Relaxed structures: LiNbO3

In LiNbO3, every Nb atom was replaced by Ta or Bi. Each began in the structure of LiNbO3, and the atoms and the lattice relaxed within its symmetry.

LiNbO3 (R3c), relaxed in r2SCAN-L (VASP):
{"group": "R3c", "cell": {"a": 5.125, "c": 13.903}, "sites": [["Li", "6a", 0, 0, 0.2046], ["Nb", "6a", 0, 0, 0.4889], ["O", "18b", 0.0112, 0.3762, 0.7588]]}

LiTaO3 (R3c), relaxed in r2SCAN-L (VASP):
{"group": "R3c", "cell": {"a": 5.142, "c": 13.808}, "sites": [["Li", "6a", 0, 0, 0.2106], ["O", "18b", 0.0104, 0.378, 0.7556], ["Ta", "6a", 0, 0, 0.4926]]}

LiBiO3 (R3c), relaxed in r2SCAN-L (VASP):
{"group": "R3c", "cell": {"a": 5.315, "c": 14.283}, "sites": [["Bi", "6a", 0, 0, 0.0086], ["Li", "6a", 0, 0, 0.2967], ["O", "18b", 0.0056, 0.3068, 0.4078]]}

LiBiO3 (R3c), held on the lattice of LiNbO3, relaxed in r2SCAN-L (VASP):
{"group": "R3c", "cell": {"a": 5.124, "c": 13.904}, "sites": [["Bi", "6a", 0, 0, 0.0108], ["Li", "6a", 0, 0, 0.3001], ["O", "18b", 0.0177, 0.3733, 0.0726]]}
